Mn5Au4Si6 (Immm)

The starting structure is that of Sc5Pd4Si6 (Immm), with Sc replaced by Mn, and Pd replaced by Au.

VASP relaxed the atoms and the lattice in PBE, with PBE PAW potentials (Si, Mn_pv, Au), a 520 eV cutoff, Gaussian smearing of 0.1 eV and 7×7×7 k-points along the computed cell's own vectors. The spins are collinear and spin–orbit coupling is left out, so no moment has an orbital part. An atom's moment is the part within a sphere round it, so the atoms' moments needn't add up to the cell's. In a test, such moments on V to Ni lay typically 0.2 to 0.4 μB from measured ordered moments. In a test, a search of spin orders like the one below ended with antiparallel spins for three in four known antiferromagnets, and with parallel ones for seven in eight ferromagnets.

Computing times, on virtual CPUs of a shared Intel Xeon server
Method | k-points | Work | Runs | Total CPU time
PBE (VASP) | 7×7×7 | 1 cell of 15 atoms, relaxed | 14 | 8.3 h
A total includes any relaxation, mostly from another method's geometry, and further runs for band edges, spin states, other properties or references, whose cells and meshes can differ.

A machine-learned potential finds that the relaxed structure, once disturbed, distorts and gains about 82 meV per atom or more. The atoms moved far, or the cell changed much in shape, as it relaxed. So its bonds may not be those of the starting structure. The PBE formation energy is against the pure elements, each relaxed by the same method, and has no fitted corrections. In a test on known compounds, such values lay typically 0.05 eV per atom from measured enthalpies, and over 0.18 in one case of ten. It doesn't show whether the crystal is stable against other compounds.

Net spin moment of the 15-atom cell: PBE gives 1.47 μB
Formation energy: PBE gives −0.005 eV/atom
Volume: PBE gives 14.68 Å³ per atom

In PBE the state given has antiparallel spins that don't cancel, and no gap or one of under 0.1 eV. Its spins started with sizes of 4 μB on Mn. The crystal was first relaxed from a start with parallel spins, and two other patterns of signs were then tried at that geometry. The lower lay 29 meV per atom of Mn below the first state, so it was relaxed in its turn and is the one given. The first had parallel spins, with a net moment of 12.63 μB for this cell. An order that wasn't tried may lie lower. The relaxation kept the symmetry of the atoms and their starting spins. Any distortions of under 0.02 Å were then averaged out.

The crystal is orthorhombic, Immm (No. 71), with a = 3.651 Å, b = 10.742 Å, c = 11.227 Å. These and the sites are of the conventional cell, and the computed one has 15 atoms.

Element | Site | Position | Spin moment in PBE (μB)
Si | 8l | 0, 0.3805, 0.3885 | −0.03
Si | 4h | 0, 0.1155, 1/2 | 0.02
Mn | 2a | 0, 0, 0 | 2.56
Mn | 4g | 0, 0.2336, 0 | 2.33
Mn | 4j | 0, 1/2, 0.1106 | −2.85
Au | 8l | 0, 0.1460, 0.2652 | 0.02